Relaxed structures: Al2InN3

One point defect at a time was put into Al2InN3: N vacancy (3-fold site); In vacancy; Al-on-In antisite. The perfect cell has 48 atoms. Its lattice was held, and the atoms relaxed.

A neutral N vacancy (3-fold site) in Al2InN3 (Cmc21), 48-atom cell, spin-polarized, relaxed in PBE:
47
Lattice="-4.8978 2.8277 -5.2494 4.8978 -2.8277 -5.2494 -4.9171 -8.5167 0" pbc="T T T"
N -1.462 -6.508 -8.591
N -3.273 -3.996 -8.586
N 1.636 -1.151 -8.57
N -1.44 -0.846 -8.582
N -5.075 -6.516 -8.344
N -0.176 -3.679 -8.311
Al -1.644 0.922 -8.01
In -3.214 -7.577 -7.866
Al -1.683 -4.76 -7.87
Al -4.9 -4.671 -7.865
In -3.22 -1.93 -7.89
Al 0.009 -1.847 -7.86
N -0.015 -7.326 -5.972
N -1.823 -4.835 -5.966
N -4.907 -4.537 -5.963
N -6.721 -2.011 -5.96
N 0.002 -1.675 -5.955
N -4.867 1.152 -5.957
N 3.082 -1.994 -5.948
N -3.136 -7.657 -5.674
N -7.99 -4.841 -5.715
N 1.82 -4.827 -5.69
N -3.096 -1.995 -5.691
In -0.056 -9.394 -5.317
In -5.149 -6.679 -5.325
In -0.054 -3.775 -5.266
Al 3.311 -3.746 -5.254
Al 1.627 -0.98 -5.251
In -4.959 -0.929 -5.261
Al 1.619 -6.669 -5.244
Al -1.618 -6.58 -5.246
Al -3.289 -3.868 -5.245
Al -6.485 -3.763 -5.25
Al -1.579 -0.994 -5.199
Al -3.313 1.894 -5.195
N -1.455 -6.506 -3.341
N -3.272 -4.001 -3.339
N 1.637 -1.15 -3.326
N -1.447 -0.84 -3.319
N -5.094 -6.525 -3.06
N -0.177 -3.675 -3.065
In -3.229 -7.572 -2.679
Al -1.682 -4.76 -2.618
Al -4.903 -4.68 -2.635
In -3.224 -1.942 -2.636
Al 0.02 -1.845 -2.612
Al -1.666 0.914 -2.61

A neutral In vacancy in Al2InN3 (Cmc21), 48-atom cell, spin-polarized, relaxed in PBE:
47
Lattice="-4.8978 2.8277 -5.2494 4.8978 -2.8277 -5.2494 -4.9171 -8.5167 0" pbc="T T T"
N -1.473 -6.512 -8.579
N -3.276 -4.165 -8.639
N 1.625 -1.146 -8.579
N -1.31 -0.758 -8.639
N -0.171 -3.686 -8.363
N -5.098 -6.52 -8.309
In -3.239 -7.593 -7.892
Al -4.917 -4.664 -7.856
Al -1.655 -4.74 -7.859
Al 0 -1.875 -7.859
Al -1.697 0.913 -7.856
N -0.014 -7.355 -5.962
N -1.795 -4.831 -5.957
N -4.911 -4.525 -5.957
N -6.723 -2.02 -5.967
N 3.084 -1.989 -5.962
N 0.008 -1.707 -5.957
N -1.815 0.838 -5.957
N -4.89 1.154 -5.967
N -3.113 -7.666 -5.694
N -8.01 -4.838 -5.692
N 1.813 -4.832 -5.727
N -3.091 -2 -5.501
In -4.942 -0.932 -5.351
In -0.075 -9.42 -5.258
Al 1.621 -6.66 -5.26
In -4.972 -6.592 -5.273
Al -1.603 -6.586 -5.252
Al -3.272 -3.86 -5.263
Al 3.3 -3.751 -5.26
Al 1.624 -0.997 -5.252
Al -1.571 -0.914 -5.263
Al -6.505 -3.757 -5.237
In -0.007 -3.781 -5.212
Al -3.276 1.834 -5.237
N -1.471 -6.517 -3.34
N -3.298 -4.026 -3.343
N 1.63 -1.145 -3.34
N -1.44 -0.809 -3.343
N -5.092 -6.523 -3.074
N -0.362 -3.576 -3.098
In -3.21 -1.932 -2.705
In -3.232 -7.597 -2.642
Al -1.714 -4.787 -2.614
Al -4.919 -4.686 -2.615
Al 0.011 -1.8 -2.614
Al -1.679 0.925 -2.615

A neutral Al-on-In antisite in Al2InN3 (Cmc21), 48-atom cell, relaxed in PBE:
48
Lattice="-4.8978 2.8277 -5.2494 4.8978 -2.8277 -5.2494 -4.9171 -8.5167 0" pbc="T T T"
N -1.475 -6.483 -8.577
N 1.599 -1.159 -8.577
N -3.274 -3.797 -8.514
N -1.627 -0.944 -8.514
N -0.162 -3.692 -8.366
N -5.09 -6.525 -8.319
In -3.223 -7.602 -7.894
Al -1.688 -4.71 -7.874
Al -4.893 -4.648 -7.868
Al -3.22 -1.926 -7.869
Al -0.043 -1.861 -7.874
Al -1.699 0.884 -7.868
N -1.798 -4.826 -5.96
N -4.91 -4.523 -5.955
N 0.002 -1.707 -5.96
N -1.816 0.836 -5.955
N 0.005 -7.344 -5.95
N -6.731 -1.996 -5.949
N -3.09 -2.001 -5.914
N 3.085 -2.01 -5.95
N -4.915 1.15 -5.949
N -3.108 -7.668 -5.695
N -8.007 -4.84 -5.692
N 1.794 -4.821 -5.722
In -0.074 -9.42 -5.278
In -4.973 -6.592 -5.271
Al -3.268 -3.817 -5.295
In -4.926 -0.941 -5.319
Al -1.606 -0.939 -5.295
Al -1.601 -6.583 -5.249
Al 1.621 -6.632 -5.211
Al -6.505 -3.752 -5.242
In -0.033 -3.766 -5.222
Al 3.276 -3.766 -5.211
Al 1.622 -0.999 -5.249
Al -3.281 1.832 -5.242
N -3.242 -3.977 -3.367
N -1.455 -0.882 -3.367
N -1.473 -6.512 -3.336
N 1.626 -1.146 -3.336
N -5.102 -6.517 -3.065
N -0.004 -3.783 -2.999
In -3.231 -7.597 -2.646
Al -1.647 -4.76 -2.616
Al -4.889 -4.661 -2.626
In -3.224 -1.924 -2.639
Al 0.021 -1.872 -2.616
Al -1.686 0.887 -2.626
